Relaxed structures: TiGaAl

Films of TiGaAl with (001) faces were cut to different thicknesses. Each has the bulk's composition, and bare surfaces. The in-plane lattice was held at the bulk's, and all atoms relaxed.

TiGaAl (I41/amd), relaxed in PBEsol (VASP):
{"group": "I4_1/amd", "origin": 2, "cell": {"a": 3.919, "c": 24.015}, "sites": [["Al", "8e", 0, 0.25, 0.7876], ["Ga", "8e", 0, 0.25, 0.1246], ["Ti", "8e", 0, 0.25, 0.2985]]}

TiGaAl (I41/amd), relaxed in SG4 (VASP):
{"group": "I4_1/amd", "origin": 2, "cell": {"a": 3.921, "c": 24.028}, "sites": [["Al", "8e", 0, 0.25, 0.7876], ["Ga", "8e", 0, 0.25, 0.1246], ["Ti", "8e", 0, 0.25, 0.2984]]}

TiGaAl (I41/amd), relaxed in LDA (our DFT code):
{"group": "I4_1/amd", "origin": 2, "cell": {"a": 3.877, "c": 23.791}, "sites": [["Al", "8e", 0, 0.25, 0.7875], ["Ga", "8e", 0, 0.25, 0.1246], ["Ti", "8e", 0, 0.25, 0.2986]]}

TiGaAl (I41/amd), relaxed in r2SCAN+SOC (our DFT code):
{"group": "I4_1/amd", "origin": 2, "cell": {"a": 3.937, "c": 24.112}, "sites": [["Al", "8e", 0, 0.25, 0.7874], ["Ga", "8e", 0, 0.25, 0.1246], ["Ti", "8e", 0, 0.25, 0.2985]]}

The (001) surface of TiGaAl (I41/amd), 6.0 Å film, relaxed in r2SCAN (our DFT code):
6
Lattice="3.9371 0 0 0 3.9371 0 0 0 17.2027" pbc="T T F"
Al 0 0 6.46
Ti 1.969 1.969 6.796
Ga 1.969 0 8.601
Ga 0 1.969 8.601
Ti 1.969 1.969 10.407
Al 0 0 10.743

The (001) surface of TiGaAl (I41/amd), 6.0 Å film, relaxed in PBEsol (VASP):
6
Lattice="3.9188 0 0 0 3.9188 0 0 0 17.2027" pbc="T T F"
Al 0 0 6.457
Ti 1.959 1.959 6.807
Ga 1.959 0 8.601
Ga 0 1.959 8.601
Ti 1.959 1.959 10.395
Al 0 0 10.746

The (001) surface of TiGaAl (I41/amd), 6.0 Å film, relaxed in SG4 (VASP):
6
Lattice="3.9211 0 0 0 3.9211 0 0 0 17.2027" pbc="T T F"
Al 0 0 6.466
Ti 1.961 1.961 6.801
Ga 1.961 0 8.601
Ga 0 1.961 8.601
Ti 1.961 1.961 10.402
Al 0 0 10.736

The (001) surface of TiGaAl (I41/amd), 6.0 Å film, relaxed in LDA (our DFT code):
6
Lattice="3.8774 0 0 0 3.8774 0 0 0 17.2027" pbc="T T F"
Al 0 0 6.474
Ti 1.939 1.939 6.832
Ga 1.939 0 8.601
Ga 0 1.939 8.601
Ti 1.939 1.939 10.371
Al 0 0 10.728

The (001) surface of TiGaAl (I41/amd), 6.0 Å film, relaxed in r2SCAN+SOC (our DFT code):
6
Lattice="3.9372 0 0 0 3.9372 0 0 0 17.2027" pbc="T T F"
Al 0 0 6.461
Ti 1.969 1.969 6.796
Ga 1.969 0 8.601
Ga 0 1.969 8.601
Ti 1.969 1.969 10.407
Al 0 0 10.742

The (001) surface of TiGaAl (I41/amd), 12.0 Å film, relaxed in r2SCAN (our DFT code):
12
Lattice="3.9371 0 0 0 3.9371 0 0 0 23.2077" pbc="T T F"
Al 0 0 6.438
Ti 1.969 1.969 6.787
Ga 1.969 0 8.577
Ga 0 1.969 8.583
Ti 1.969 1.969 10.453
Al 0 0 10.693
Al 0 1.969 12.515
Ti 1.969 0 12.755
Ga 0 0 14.625
Ga 1.969 1.969 14.631
Ti 1.969 0 16.421
Al 0 1.969 16.77

The (001) surface of TiGaAl (I41/amd), 12.0 Å film, relaxed in PBEsol (VASP):
12
Lattice="3.9188 0 0 0 3.9188 0 0 0 23.2077" pbc="T T F"
Al 0 0 6.447
Ti 1.959 1.959 6.81
Ga 1.959 0 8.586
Ga 0 1.959 8.594
Ti 1.959 1.959 10.453
Al 0 0 10.693
Al 0 1.959 12.515
Ti 1.959 0 12.755
Ga 0 0 14.614
Ga 1.959 1.959 14.622
Ti 1.959 0 16.398
Al 0 1.959 16.761

The (001) surface of TiGaAl (I41/amd), 12.0 Å film, relaxed in SG4 (VASP):
12
Lattice="3.9211 0 0 0 3.9211 0 0 0 23.2077" pbc="T T F"
Al 0 0 6.455
Ti 1.961 1.961 6.801
Ga 1.961 0 8.584
Ga 0 1.961 8.592
Ti 1.961 1.961 10.453
Al 0 0 10.691
Al 0 1.961 12.517
Ti 1.961 0 12.754
Ga 0 0 14.616
Ga 1.961 1.961 14.624
Ti 1.961 0 16.407
Al 0 1.961 16.752

The (001) surface of TiGaAl (I41/amd), 12.0 Å film, relaxed in LDA (our DFT code):
12
Lattice="3.8774 0 0 0 3.8774 0 0 0 23.2077" pbc="T T F"
Al 0 0 6.493
Ti 1.939 1.939 6.865
Ga 1.939 0 8.618
Ga 0 1.939 8.626
Ti 1.939 1.939 10.46
Al 0 0 10.702
Al 0 1.939 12.505
Ti 1.939 0 12.748
Ga 0 0 14.582
Ga 1.939 1.939 14.59
Ti 1.939 0 16.342
Al 0 1.939 16.715

The (001) surface of TiGaAl (I41/amd), 12.0 Å film, relaxed in r2SCAN+SOC (our DFT code):
12
Lattice="3.9372 0 0 0 3.9372 0 0 0 23.2077" pbc="T T F"
Al 0 0 6.439
Ti 1.969 1.969 6.787
Ga 1.969 0 8.577
Ga 0 1.969 8.583
Ti 1.969 1.969 10.452
Al 0 0 10.693
Al 0 1.969 12.514
Ti 1.969 0 12.755
Ga 0 0 14.624
Ga 1.969 1.969 14.631
Ti 1.969 0 16.42
Al 0 1.969 16.769

The (001) surface of TiGaAl (I41/amd), 18.0 Å film, relaxed in r2SCAN (our DFT code):
18
Lattice="3.9371 0 0 0 3.9371 0 0 0 29.2128" pbc="T T F"
Al 0 0 6.427
Ti 1.969 1.969 6.776
Ga 1.969 0 8.563
Ga 0 1.969 8.573
Ti 1.969 1.969 10.438
Al 0 0 10.68
Al 0 1.969 12.493
Ti 1.969 0 12.757
Ga 0 0 14.597
Ga 1.969 1.969 14.616
Ti 1.969 0 16.456
Al 0 1.969 16.72
Al 1.969 1.969 18.533
Ti 0 0 18.774
Ga 0 1.969 20.64
Ga 1.969 0 20.65
Ti 0 0 22.437
Al 1.969 1.969 22.786

The (001) surface of TiGaAl (I41/amd), 18.0 Å film, relaxed in PBEsol (VASP):
18
Lattice="3.9188 0 0 0 3.9188 0 0 0 29.2128" pbc="T T F"
Al 0 0 6.445
Ti 1.959 1.959 6.808
Ga 1.959 0 8.582
Ga 0 1.959 8.593
Ti 1.959 1.959 10.45
Al 0 0 10.69
Al 0 1.959 12.504
Ti 1.959 0 12.765
Ga 0 0 14.596
Ga 1.959 1.959 14.617
Ti 1.959 0 16.448
Al 0 1.959 16.709
Al 1.959 1.959 18.523
Ti 0 0 18.762
Ga 1.959 0 20.631
Ga 0 1.959 20.62
Ti 0 0 22.405
Al 1.959 1.959 22.767

The (001) surface of TiGaAl (I41/amd), 18.0 Å film, relaxed in SG4 (VASP):
18
Lattice="3.9211 0 0 0 3.9211 0 0 0 29.2128" pbc="T T F"
Al 0 0 6.453
Ti 1.961 1.961 6.798
Ga 1.961 0 8.579
Ga 0 1.961 8.59
Ti 1.961 1.961 10.45
Al 0 0 10.686
Al 0 1.961 12.505
Ti 1.961 0 12.762
Ga 0 0 14.596
Ga 1.961 1.961 14.617
Ti 1.961 0 16.451
Al 0 1.961 16.708
Al 1.961 1.961 18.527
Ti 0 0 18.763
Ga 1.961 0 20.634
Ga 0 1.961 20.623
Ti 0 0 22.415
Al 1.961 1.961 22.76

The (001) surface of TiGaAl (I41/amd), 18.0 Å film, relaxed in LDA (our DFT code):
18
Lattice="3.8774 0 0 0 3.8774 0 0 0 29.2128" pbc="T T F"
Al 0 0 6.522
Ti 1.939 1.939 6.894
Ga 1.939 0 8.645
Ga 0 1.939 8.656
Ti 1.939 1.939 10.489
Al 0 0 10.73
Al 0 1.939 12.526
Ti 1.939 0 12.787
Ga 0 0 14.596
Ga 1.939 1.939 14.617
Ti 1.939 0 16.426
Al 0 1.939 16.687
Al 1.939 1.939 18.482
Ti 0 0 18.723
Ga 1.939 0 20.568
Ga 0 1.939 20.557
Ti 0 0 22.319
Al 1.939 1.939 22.691

The (001) surface of TiGaAl (I41/amd), 18.0 Å film, relaxed in r2SCAN+SOC (our DFT code):
18
Lattice="3.9372 0 0 0 3.9372 0 0 0 29.2128" pbc="T T F"
Al 0 0 6.427
Ti 1.969 1.969 6.777
Ga 1.969 0 8.564
Ga 0 1.969 8.573
Ti 1.969 1.969 10.439
Al 0 0 10.681
Al 0 1.969 12.493
Ti 1.969 0 12.758
Ga 0 0 14.597
Ga 1.969 1.969 14.616
Ti 1.969 0 16.455
Al 0 1.969 16.72
Al 1.969 1.969 18.532
Ti 0 0 18.774
Ga 1.969 0 20.649
Ga 0 1.969 20.639
Ti 0 0 22.436
Al 1.969 1.969 22.785
